Relaxed structures: Ba3Y4O9

In Ba3Y4O9, one Y atom in 8 (site 2 of 4) was replaced by La, Er or Pb. All runs used one cell of 32 atoms, in which the atoms and the lattice relaxed.

Ba3Y4O9 (R3), relaxed in SG4 (VASP):
{"group": "R3", "cell": {"a": 6.046, "c": 25.284}, "sites": [["Ba", "3a", 0, 0, 0.0009], ["Ba", "3a", 0, 0, 0.4228], ["Ba", "3a", 0, 0, 0.8342], ["O", "9b", 0.0015, 0.4342, 0.4174], ["O", "9b", 0.0123, 0.5668, 0.8601], ["O", "9b", 0.1048, 0.7558, 0.3059], ["Y", "3a", 0, 0, 0.1353], ["Y", "3a", 0, 0, 0.2608], ["Y", "3a", 0, 0, 0.574], ["Y", "3a", 0, 0, 0.6989]]}

Ba3Y4O9 (R3), relaxed in PBE0 (our DFT code):
{"group": "R3", "cell": {"a": 6.081, "c": 25.416}, "sites": [["Ba", "3a", 0, 0, 0.166], ["Ba", "3a", 0, 0, 0.5786], ["Ba", "3a", 0, 0, 0.999], ["O", "9b", 0.0157, 0.5755, 0.0273], ["O", "9b", 0.1017, 0.3345, 0.916], ["O", "9b", 0.1127, 0.7662, 0.4729], ["Y", "3a", 0, 0, 0.3011], ["Y", "3a", 0, 0, 0.4262], ["Y", "3a", 0, 0, 0.739], ["Y", "3a", 0, 0, 0.8646]]}

La substituting for Y (site 2 of 4) in Ba3Y4O9 (R3), 1 in 8, relaxed in PBEsol (our DFT code):
32
Lattice="6.0836 0 0 -3.0418 5.2686 0 -3.0418 -1.7562 16.959" pbc="T T T"
Y 3.042 1.756 0.822
Ba 0 3.512 1.715
O 1.709 0.494 2.09
O 4.801 1.233 2.09
O 2.616 3.542 2.09
Y 0 0 3.435
Ba 3.042 1.756 4.169
O 4.429 -0.273 5.003
O 0.59 1.569 5.003
O -1.978 3.973 5.003
La 0 3.512 6.093
Y 0 0 6.659
O 4.368 -0.585 7.929
O 0.351 1.778 7.929
O -1.677 4.076 7.929
Ba -3.042 1.756 8.521
Y 0 3.512 9.357
Ba 0 0 10.343
O 2.638 0.013 10.64
O -1.33 2.278 10.64
O 1.734 2.978 10.64
Y -3.042 1.756 11.939
Ba 0 3.512 12.727
O -1.826 0.533 13.485
O 1.375 1.315 13.485
O -2.591 3.42 13.485
Y 0 0 14.588
Y -3.042 1.756 15.082
O -1.632 0.584 16.328
O 1.322 1.121 16.328
O -2.732 3.564 16.328
Ba 0 3.512 16.953

La substituting for Y (site 2 of 4) in Ba3Y4O9 (R3), 1 in 8, relaxed in SG4 (VASP):
32
Lattice="6.0825 0 0 -3.0412 5.2676 0 -3.0412 -1.7559 16.9575" pbc="T T T"
Y 3.041 1.756 0.822
Ba 0 3.512 1.716
O 1.705 0.499 2.091
O 4.797 1.227 2.091
O 2.621 3.541 2.091
Y 0 0 3.436
Ba 3.041 1.756 4.169
O 4.428 -0.276 5.002
O 0.588 1.571 5.002
O -1.975 3.973 5.002
La 0 3.512 6.093
Y 0 0 6.657
O 4.372 -0.593 7.927
O 0.342 1.778 7.927
O -1.672 4.082 7.927
Ba -3.041 1.756 8.522
Y 0 3.512 9.354
Ba 0 0 10.346
O 2.644 0.013 10.638
O -1.333 2.283 10.638
O 1.731 2.972 10.638
Y -3.041 1.756 11.939
Ba 0 3.512 12.724
O -1.824 0.536 13.483
O 1.376 1.312 13.483
O -2.593 3.42 13.483
Y 0 0 14.588
Y -3.041 1.756 15.08
O -1.625 0.596 16.327
O 1.329 1.109 16.327
O -2.745 3.562 16.327
Ba 3.041 -1.756 16.954

La substituting for Y (site 2 of 4) in Ba3Y4O9 (R3), 1 in 8, relaxed in r2SCAN (our DFT code):
32
Lattice="6.1342 0 0 -3.0671 5.3124 0 -3.0671 -1.7708 17.0665" pbc="T T T"
Y 3.067 1.771 0.826
Ba 0 3.542 1.751
O 1.716 0.515 2.103
O 4.831 1.229 2.103
O 2.655 3.569 2.103
Y 0 0 3.454
Ba 3.067 1.771 4.201
O 4.472 -0.29 5.028
O 0.58 1.584 5.028
O -1.985 4.018 5.028
La 0 3.542 6.127
Y 0 0 6.705
O 4.417 -0.609 7.978
O 0.332 1.792 7.978
O -1.681 4.129 7.978
Ba -3.067 1.771 8.572
Y 0 3.542 9.415
Ba 0 0 10.441
O 2.681 0.011 10.708
O -1.35 2.316 10.708
O 1.736 2.985 10.708
Y -3.067 1.771 12.013
Ba 0 3.542 12.812
O -1.827 0.557 13.565
O 1.396 1.304 13.565
O -2.636 3.451 13.565
Y 0 0 14.68
Y -3.067 1.771 15.179
O -1.632 0.611 16.427
O 1.345 1.108 16.427
O -2.78 3.594 16.427
Ba 0 3.542 17.055

La substituting for Y (site 2 of 4) in Ba3Y4O9 (R3), 1 in 8, relaxed in PBE0 (our DFT code):
32
Lattice="6.1192 0 0 -3.0596 5.2994 0 -3.0596 -1.7665 17.0487" pbc="T T T"
Ba 0 0 0.002
Y 3.06 1.766 0.823
Ba 0 3.533 1.735
O 1.715 0.506 2.102
O 4.823 1.233 2.102
O 2.64 3.561 2.102
Y 0 0 3.455
Ba 3.06 1.766 4.189
O 4.459 -0.282 5.028
O 0.586 1.578 5.028
O -1.986 4.003 5.028
La 0 3.533 6.119
Y 0 0 6.697
O 4.398 -0.602 7.965
O 0.339 1.791 7.965
O -1.678 4.11 7.965
Ba -3.06 1.766 8.573
Y 0 3.533 9.403
Ba 0 0 10.411
O 2.667 0.012 10.696
O -1.344 2.303 10.696
O 1.737 2.984 10.696
Y -3.06 1.766 12.004
Ba 0 3.533 12.79
O -1.832 0.548 13.558
O 1.39 1.313 13.558
O -2.618 3.439 13.558
Y 0 0 14.663
Y -3.06 1.766 15.164
O -1.631 0.599 16.41
O 1.335 1.113 16.41
O -2.763 3.587 16.41

La substituting for Y (site 2 of 4) in Ba3Y4O9 (R3), 1 in 8, relaxed in HSE06 (our DFT code):
32
Lattice="6.1189 0 0 -3.0595 5.2991 0 -3.0595 -1.7664 17.0469" pbc="T T T"
Ba 0 0 0.004
Y 3.059 1.766 0.822
Ba 0 3.533 1.735
O 1.716 0.505 2.102
O 4.824 1.234 2.102
O 2.639 3.561 2.102
Y 0 0 3.455
Ba 3.059 1.766 4.189
O 4.459 -0.282 5.028
O 0.586 1.578 5.028
O -1.985 4.002 5.028
La 0 3.533 6.118
Y 0 0 6.697
O 4.397 -0.601 7.964
O 0.34 1.792 7.964
O -1.678 4.109 7.964
Ba -3.059 1.766 8.573
Y 0 3.533 9.401
Ba 0 0 10.41
O 2.665 0.012 10.695
O -1.343 2.302 10.695
O 1.737 2.985 10.695
Y -3.059 1.766 12.003
Ba 0 3.533 12.788
O -1.832 0.548 13.556
O 1.39 1.313 13.556
O -2.618 3.439 13.556
Y 0 0 14.661
Y -3.059 1.766 15.163
O -1.632 0.598 16.408
O 1.333 1.114 16.408
O -2.761 3.587 16.408

Er substituting for Y (site 2 of 4) in Ba3Y4O9 (R3), 1 in 8, spin-polarized, relaxed in PBEsol (our DFT code):
32
Lattice="6.0431 0 0 -3.0215 5.2335 0 -3.0215 -1.7445 16.853" pbc="T T T"
Ba 0 0 0.026
Y 3.022 1.744 0.816
O 1.725 0.529 2.134
O 4.722 1.229 2.134
O 2.617 3.475 2.134
Ba 0 3.489 2.337
Y 0 0 3.415
Ba 3.022 1.744 4.252
O 0.326 1.692 4.882
O -1.719 4.106 4.882
O 1.394 4.669 4.882
Er 0 3.489 6.081
Y 0 0 6.594
O 4.233 -0.53 7.713
O 0.446 1.833 7.713
O -1.657 3.931 7.713
Ba -3.022 1.744 8.445
Y 0 3.489 9.229
O 2.614 -0.013 10.549
O -1.296 2.27 10.549
O 1.704 2.976 10.549
Ba 0 0 10.745
Y -3.022 1.744 11.838
Ba 0 3.489 12.66
O -1.743 0.593 13.306
O 1.385 1.213 13.306
O -2.664 3.428 13.306
Y 0 0 14.512
Y -3.022 1.744 15.019
O 0.438 -1.659 16.149
O -1.655 0.45 16.149
O 1.217 1.209 16.149

Pb substituting for Y (site 2 of 4) in Ba3Y4O9 (R3), 1 in 8, spin-polarized, relaxed in PBEsol (our DFT code):
32
Lattice="6.072 0 0 -3.036 5.2585 0 -3.036 -1.7528 16.9101" pbc="T T T"
Y 3.036 1.753 0.818
Ba 0 3.506 1.768
O 1.713 0.503 2.106
O 4.78 1.231 2.106
O 2.616 3.524 2.106
Y 0 0 3.392
Ba 3.036 1.753 4.212
O 4.428 -0.365 4.958
O 0.506 1.606 4.958
O -1.898 4.017 4.958
Pb 0 3.506 6.042
Y 0 0 6.653
O 4.37 -0.497 7.94
O 0.42 1.723 7.94
O -1.754 4.033 7.94
Ba -3.036 1.753 8.49
Y 0 3.506 9.265
Ba 0 0 10.344
O 2.644 -0.001 10.604
O -1.321 2.291 10.604
O 1.712 2.969 10.604
Y -3.036 1.753 11.887
Ba 0 3.506 12.657
O -1.814 0.548 13.443
O 1.382 1.297 13.443
O -2.604 3.414 13.443
Y 0 0 14.538
Y -3.036 1.753 15.037
O -1.646 0.554 16.289
O 1.303 1.148 16.289
O -2.693 3.556 16.289
Ba 0 3.506 16.876

Pb substituting for Y (site 2 of 4) in Ba3Y4O9 (R3), 1 in 8, spin-polarized, relaxed in r2SCAN (our DFT code):
32
Lattice="6.1189 0 0 -3.0595 5.2991 0 -3.0595 -1.7664 17.0086" pbc="T T T"
Y 3.059 1.766 0.824
Ba 0 3.533 1.82
O 1.718 0.527 2.123
O 4.804 1.224 2.123
O 2.657 3.548 2.123
Y 0 0 3.412
Ba 3.059 1.766 4.248
O 4.466 -0.406 4.974
O 0.475 1.634 4.974
O -1.882 4.071 4.974
Pb 0 3.533 6.062
Y 0 0 6.701
O 4.407 -0.513 7.979
O 0.412 1.739 7.979
O -1.759 4.073 7.979
Ba -3.059 1.766 8.533
Y 0 3.533 9.316
Ba 0 0 10.436
O 2.683 -0.002 10.665
O -1.339 2.324 10.665
O 1.716 2.977 10.665
Y -3.059 1.766 11.953
Ba 0 3.533 12.737
O -1.813 0.572 13.516
O 1.402 1.284 13.516
O -2.649 3.443 13.516
Y 0 0 14.623
Y -3.059 1.766 15.127
O -1.649 0.573 16.381
O 1.321 1.141 16.381
O -2.732 3.584 16.381
Ba 0 3.533 16.97

Pb substituting for Y (site 2 of 4) in Ba3Y4O9 (R3), 1 in 8, spin-polarized, relaxed in HSE06 (our DFT code):
32
Lattice="6.1033 0 0 -3.0517 5.2856 0 -3.0517 -1.7619 16.993" pbc="T T T"
Y 3.052 1.762 0.82
Ba 0 3.524 1.788
O 1.716 0.519 2.124
O 4.796 1.227 2.124
O 2.643 3.54 2.124
Y 0 0 3.418
Ba 3.052 1.762 4.226
O 4.445 -0.389 4.975
O 0.492 1.631 4.975
O -1.885 4.044 4.975
Pb 0 3.524 6.036
Y 0 0 6.711
O 4.385 -0.503 7.969
O 0.424 1.74 7.969
O -1.757 4.049 7.969
Ba -3.052 1.762 8.537
Y 0 3.524 9.304
Ba 0 0 10.401
O 2.666 -0.001 10.656
O -1.332 2.31 10.656
O 1.717 2.977 10.656
Y -3.052 1.762 11.945
Ba 0 3.524 12.712
O -1.818 0.562 13.514
O 1.396 1.293 13.514
O -2.63 3.43 13.514
Y 0 0 14.607
Y -3.052 1.762 15.113
O -1.648 0.565 16.369
O 1.313 1.145 16.369
O -2.717 3.576 16.369
Ba 0 3.524 16.968
